Computed properties of Ba2FeAgO6 (Fm-3m)

This crystal was modelled from Sr2FeAuO6 (R-3) by replacing Au by Ag, then replacing Sr by Ba.

Method
We optimised the atoms and lattice with plane-wave PBEsol in our DFT code, keeping the symmetry. For comparison we relaxed it with the hybrid HSE06 (our DFT code).

Computing times, on virtual CPUs of a shared AMD EPYC server
Method | k-points | One run
PBEsol (our DFT code) | 7×7×7 | 36 s on 1 CPU
r2SCAN (our DFT code) | 7×7×7 | 51 s on 1 CPU
MS-PBEl (VASP) | 7×7×7 | not given
HSE06 (our DFT code) | 7×7×7 | 46 s on 12 CPUs
PBEsol+DMFT (w2dynamics) | 8×8×8 | not given
One run is the wall time to compute the 10-atom cell from scratch, at fixed geometry with those k-points, plus any analysis of its bands, orbitals and charges, which differs between methods. DMFT's k-points and times are for primitive cells, which can have fewer atoms, and one run covers its bands and all the iterations of its loop.

HSE06 tends to make a metal's bands too wide and its moments too large, so a GGA is often nearer to measurement. Bulk Ba2FeAgO6 was computed with parallel spins. At its relaxed geometry under PBEsol, the lower of two antiparallel starts ends about 15 meV per magnetic atom lower, so the moment, gap and stability given are not the ground state's.

Structure
The crystal is cubic (Fm-3m). Its primitive cell in JSON:
{"lattice_angstrom": [[2.8284, 1.633, 4.6187], [-2.8284, 1.633, 4.6187], [0.0, -3.2659, 4.6187]], "species": ["O", "O", "O", "O", "O", "O", "Fe", "Ba", "Ba", "Ag"], "fractional": [[0.7668, 0.2332, 0.2332], [0.2332, 0.7668, 0.7668], [0.2332, 0.7668, 0.2332], [0.7668, 0.2332, 0.7668], [0.2332, 0.2332, 0.7668], [0.7668, 0.7668, 0.2332], [0.0, 0.0, 0.0], [0.25, 0.25, 0.25], [0.75, 0.75, 0.75], [0.5, 0.5, 0.5]]}

Properties
Property | PBEsol | HSE06
Formation energy (eV/atom) | −1.624 | −1.388
Spin moment per atom (μB) | 0.33 | 0.32
Volume per atom (Å³) | 12.80 | 13.01
Bulk modulus (GPa) | 126 | n/a

It has no band gap in PBEsol, and the states at the Fermi level are mainly O p. It has none in HSE06 either. The hybrid HISS in our DFT code has no result, as its electronic state failed the program's own checks. The hybrid HSE06 in the program VASP has no result, as it failed a test of convergence. Dynamical mean-field theory (PBEsol+DMFT in w2dynamics; U = 7.2 eV and J = 0.82 eV on Fe d; a static U of 8 eV on O p) describes the paramagnet at 600 K. Such results depend on U and J, and some true Mott insulators stay metals. The paramagnet is a metal whose carriers scatter off the localised d electrons of Fe, so no mass enhancement is given. It has unscreened d moments of up to 3.1 μB.

Stability
At 0 K, PBEsol finds no imaginary vibration at the zone centre, though HSE06 finds it unstable in this magnetic order.